Relaxed structures: Ag3Cu3Sn2

A uniaxial stress strained Ag3Cu3Sn2 along [001]. Positive strain is tensile. Indices refer to the conventional cell of the ordered crystal (Pm). The atoms and the rest of the lattice relaxed, so that the only stress is the imposed one.

Ag3Cu3Sn2 (Pm), relaxed in PBE (VASP):
{"group": "Pm", "cell": {"a": 5.085, "b": 4.616, "c": 5.827, "beta": 91.15}, "sites": [["Ag", "1a", 0.1407, 0, 0.7321], ["Ag", "1b", 0.3132, 0.5, 0.9985], ["Ag", "1b", 0.8503, 0.5, 0.2654], ["Cu", "1a", 0.1769, 0, 0.2556], ["Cu", "1a", 0.6677, 0, 0.4985], ["Cu", "1b", 0.8229, 0.5, 0.7488], ["Sn", "1a", 0.6758, 0, 0.0004], ["Sn", "1b", 0.3525, 0.5, 0.5006]]}

Ag3Cu3Sn2 (Pm), -1% uniaxial strain along [001], relaxed in PBE (VASP):
{"group": "Pm", "cell": {"a": 5.114, "b": 4.622, "c": 5.768, "beta": 91.25}, "sites": [["Ag", "1a", 0.1393, 0, 0.7326], ["Ag", "1b", 0.3131, 0.5, 0.9986], ["Ag", "1b", 0.8516, 0.5, 0.2653], ["Cu", "1a", 0.1764, 0, 0.2543], ["Cu", "1a", 0.6684, 0, 0.4981], ["Cu", "1b", 0.8234, 0.5, 0.7504], ["Sn", "1a", 0.6735, 0, 0.0001], ["Sn", "1b", 0.3543, 0.5, 0.5007]]}

Ag3Cu3Sn2 (Pm), +1% uniaxial strain along [001], relaxed in PBE (VASP):
{"group": "Pm", "cell": {"a": 5.059, "b": 4.607, "c": 5.885, "beta": 91.1}, "sites": [["Ag", "1a", 0.1418, 0, 0.7317], ["Ag", "1b", 0.3132, 0.5, 0.9987], ["Ag", "1b", 0.8493, 0.5, 0.2656], ["Cu", "1a", 0.1764, 0, 0.2572], ["Cu", "1a", 0.6672, 0, 0.4986], ["Cu", "1b", 0.8229, 0.5, 0.7471], ["Sn", "1a", 0.6779, 0, 0.0003], ["Sn", "1b", 0.3513, 0.5, 0.5007]]}

Ag3Cu3Sn2 (Pm), +2% uniaxial strain along [001], relaxed in PBE (VASP):
{"group": "Pm", "cell": {"a": 5.036, "b": 4.594, "c": 5.943, "beta": 91.13}, "sites": [["Ag", "1a", 0.1429, 0, 0.7313], ["Ag", "1b", 0.3125, 0.5, 0.999], ["Ag", "1b", 0.8481, 0.5, 0.266], ["Cu", "1a", 0.1762, 0, 0.259], ["Cu", "1a", 0.667, 0, 0.4985], ["Cu", "1b", 0.823, 0.5, 0.7452], ["Sn", "1a", 0.6799, 0, 0.0001], ["Sn", "1b", 0.3504, 0.5, 0.5008]]}

Ag3Cu3Sn2 (Pm), +2% uniaxial strain along [001], other dimensions held, relaxed in PBE (VASP):
{"group": "Pm", "cell": {"a": 5.086, "b": 4.616, "c": 5.943, "beta": 91.17}, "sites": [["Ag", "1a", 0.1408, 0, 0.7307], ["Ag", "1b", 0.3116, 0.5, 0.9984], ["Ag", "1b", 0.8501, 0.5, 0.2666], ["Cu", "1a", 0.1768, 0, 0.2584], ["Cu", "1a", 0.6668, 0, 0.4985], ["Cu", "1b", 0.8225, 0.5, 0.7463], ["Sn", "1a", 0.679, 0, 0.0004], ["Sn", "1b", 0.3523, 0.5, 0.5006]]}
